Relaxed structures: TiN

Superlattices of TiN and CrN were built with (001) interfaces. Each has n planes of Ti and then n of Cr, and n was varied. Each stands free: its atoms and lattice relaxed, so the two kinds of layer share one in-plane lattice. The two pure crystals are given unstrained, in the same structure.

TiCrN2 (P4/mmm), 3 + 3 superlattice, spin-polarized, not the ground state, relaxed in PBEsol:
{"group": "P4/mmm", "cell": {"a": 2.936, "c": 12.38}, "sites": [["Cr", "1d", 0.5, 0.5, 0.5], ["Cr", "2g", 0, 0, 0.3326], ["N", "1b", 0, 0, 0.5], ["N", "1c", 0.5, 0.5, 0], ["N", "2g", 0, 0, 0.1685], ["N", "2h", 0.5, 0.5, 0.3401], ["Ti", "1a", 0, 0, 0], ["Ti", "2h", 0.5, 0.5, 0.1761]]}

TiCrN2 (P4/nmm), 4 + 4 superlattice, spin-polarized, not the ground state, relaxed in PBEsol:
{"group": "P4/nmm", "origin": 2, "cell": {"a": 2.934, "c": 16.497}, "sites": [["Cr", "2c", 0.25, 0.25, 0.3154], ["Cr", "2c", 0.25, 0.25, 0.5566], ["N", "2c", 0.25, 0.25, 0.1916], ["N", "2c", 0.25, 0.25, 0.437], ["N", "2c", 0.25, 0.25, 0.6799], ["N", "2c", 0.25, 0.25, 0.9354], ["Ti", "2c", 0.25, 0.25, 0.0635], ["Ti", "2c", 0.25, 0.25, 0.8045]]}
